Mo3S5Se (P3m1)

The starting structure is that of MoS2 (R3m), with 1/6 of the S replaced by Se in one ordered arrangement.

The geometry is from r2SCAN+D3(BJ) (our DFT code, 500 eV cutoff) under symmetry constraints. Single-point runs followed with G0W0@HSE06 (VASP). Values from rVV10 (our DFT code) follow a separate relaxation.

Computing times, on virtual CPUs of a shared AMD EPYC server
Method | k-points | One run
r2SCAN+D3(BJ) (our DFT code) | 11×11×2 | 69 s on 1 CPU
r2SCAN+D3(BJ) (VASP) | 11×11×2 | not given
rVV10 (our DFT code) | 11×11×2 | 42 s on 1 CPU
r2SCAN+D3(BJ)-ATM (our DFT code) | 11×11×2 | 38 s on 1 CPU
RS-DDH (VASP) | 6×6×1 | not given
HSE06+D3(BJ) (our DFT code) | 10×10×2 | 2.3 min on 4 CPUs
G0W0@HSE06 (VASP) | 6×6×1 | not given
evGW@r2SCAN (VASP) | 5×5×1 | not given
PBEsol+DMFT (w2dynamics) | 14×14×2 | not given
One run is the wall time to compute the 9-atom cell from scratch, at fixed geometry with those k-points, plus any analysis of its bands, orbitals and charges, which differs between methods. One run of RS-DDH (VASP) leaves out the run for its permittivity. DMFT's k-points and times are for primitive cells, which can have fewer atoms, and one run covers its bands and all the iterations of its loop.

The G0W0@HSE06 gap is rough, as its basis and k-mesh aren't fully converged. The formation energy's elemental references include the S8 molecule.

Method | Band gap (eV) | Formation energy (eV/atom) | Volume per atom (Å³) | Bulk modulus (GPa)
r2SCAN+D3(BJ) | 0.67 | −1.008 | 18.24 | n/a
G0W0@HSE06 | 1.22 | n/a | n/a | n/a
rVV10 | 0.53 | −0.902 | 18.89 | 56

In r2SCAN+D3(BJ) the gap is indirect; the valence edge is mainly Mo d and S p; the conduction edge is mainly Mo d. evGW@r2SCAN tends to overestimate gaps. The self-consistent evGW@r2SCAN in the program VASP gives a band gap of 1.27 eV. The hybrid HSE06+D3(BJ) in our DFT code disagrees on the volume per atom, giving 16.91 Å³. Dynamical mean-field theory (PBEsol+DMFT in w2dynamics; U = 3.2 eV and J = 0.53 eV on Mo d; a static U of 3 eV on S p and 3 eV on Se p) describes the paramagnet at 600 K. Such results depend on U and J, and a gap is typically 0.6 eV off. The paramagnet is an insulator, whose gap is set by a wide band with few states. It has a gap of about 0.7 eV and no large unscreened d moment.

At 0 K, r2SCAN+D3(BJ) finds no imaginary vibration at the zone centre.

Trigonal, P3m1 (No. 156), with a = 3.192 Å, c = 18.604 Å
S 1a (0, 0, 0.5804), 1a (0, 0, 0.7466), 1c (2/3, 1/3, 0.0885), 1b (1/3, 2/3, 0.2511), 1b (1/3, 2/3, 0.4172)
Se 1c (2/3, 1/3, 0.9145)
Mo 1a (0, 0, 0.0061), 1c (2/3, 1/3, 0.3342), 1b (1/3, 2/3, 0.6635)